Relaxed structures: SnS2

The amount of Fe in SnS2 was varied, by putting it in place of one Sn atom in cells of 48 and 12 atoms. In each cell the atoms and the lattice relaxed.

SnS2 (Fd-3m), relaxed in optB88-vdW+U (VASP):
{"group": "Fd-3m", "origin": 2, "cell": {"a": 10.47}, "sites": [["S", "32e", 0.0014, 0.0014, 0.2486], ["Sn", "16c", 0, 0, 0]]}

SnS2 (Fd-3m), relaxed in r2SCAN+rVV10 (our DFT code):
{"group": "Fd-3m", "origin": 2, "cell": {"a": 10.362}, "sites": [["S", "32e", 0.0019, 0.0019, 0.2481], ["Sn", "16c", 0, 0, 0]]}

Fe substituting for Sn in SnS2 (Fd-3m), 6.25% Fe, spin-polarized, relaxed in r2SCAN (our DFT code):
{"group": "R-3m", "cell": {"a": 14.741, "c": 17.854}, "sites": [["Fe", "3b", 0, 0, 0.5], ["S", "6c", 0, 0, 0.2552], ["S", "18h", 0.0024, 0.5012, 0.7492], ["S", "18h", 0.0756, 0.1511, 0.4254], ["S", "18h", 0.085, 0.17, 0.917], ["S", "36i", 0.0036, 0.251, 0.7478], ["Sn", "9d", 0, 0.5, 0.5], ["Sn", "18f", 0, 0.2498, 0], ["Sn", "18h", 0.0833, 0.1666, 0.6628]]}

Fe substituting for Sn in SnS2 (Fd-3m), 6.25% Fe, spin-polarized, relaxed in PBEsol (our DFT code):
{"group": "R-3m", "cell": {"a": 14.64, "c": 17.689}, "sites": [["Fe", "3b", 0, 0, 0.5], ["S", "6c", 0, 0, 0.2542], ["S", "18h", 0.0032, 0.5016, 0.7511], ["S", "18h", 0.0751, 0.1503, 0.4274], ["S", "18h", 0.0839, 0.1678, 0.9164], ["S", "36i", 0.002, 0.2502, 0.7481], ["Sn", "9d", 0, 0.5, 0.5], ["Sn", "18f", 0, 0.2494, 0], ["Sn", "18h", 0.0835, 0.167, 0.6623]]}

Fe substituting for Sn in SnS2 (Fd-3m), 6.25% Fe, spin-polarized, relaxed in r2SCAN+rVV10 (our DFT code):
{"group": "R-3m", "cell": {"a": 14.632, "c": 17.734}, "sites": [["Fe", "3b", 0, 0, 0.5], ["S", "6c", 0, 0, 0.2539], ["S", "18h", 0.0024, 0.5012, 0.7503], ["S", "18h", 0.0763, 0.1525, 0.4257], ["S", "18h", 0.0842, 0.1684, 0.9166], ["S", "36i", 0.002, 0.2503, 0.7482], ["Sn", "9d", 0, 0.5, 0.5], ["Sn", "18f", 0, 0.2497, 0], ["Sn", "18h", 0.0833, 0.1665, 0.6629]]}

Fe substituting for Sn in SnS2 (Fd-3m), 25% Fe, spin-polarized, relaxed in r2SCAN (our DFT code):
{"group": "R-3m", "cell": {"a": 7.357, "c": 17.196}, "sites": [["Fe", "3b", 0, 0, 0.5], ["S", "6c", 0, 0, 0.2484], ["S", "18h", 0.0291, 0.5145, 0.2427], ["Sn", "9e", 0, 0.5, 0]]}

Fe substituting for Sn in SnS2 (Fd-3m), 25% Fe, spin-polarized, relaxed in PBEsol (our DFT code):
{"group": "R-3m", "cell": {"a": 7.329, "c": 16.933}, "sites": [["Fe", "3b", 0, 0, 0.5], ["S", "6c", 0, 0, 0.2456], ["S", "18h", 0.0311, 0.5156, 0.2409], ["Sn", "9e", 0, 0.5, 0]]}

Fe substituting for Sn in SnS2 (Fd-3m), 25% Fe, spin-polarized, relaxed in optB88-vdW+U (VASP) (doubtful):
{"group": "R-3m", "cell": {"a": 7.358, "c": 17.451}, "sites": [["Fe", "3b", 0, 0, 0.5], ["S", "6c", 0, 0, 0.2483], ["S", "18h", 0.0119, 0.506, 0.2456], ["Sn", "9e", 0, 0.5, 0]]}

Fe substituting for Sn in SnS2 (Fd-3m), 25% Fe, spin-polarized, relaxed in r2SCAN+rVV10 (our DFT code):
{"group": "R-3m", "cell": {"a": 7.298, "c": 17.104}, "sites": [["Fe", "3b", 0, 0, 0.5], ["S", "6c", 0, 0, 0.2474], ["S", "18h", 0.0258, 0.5129, 0.2424], ["Sn", "9e", 0, 0.5, 0]]}
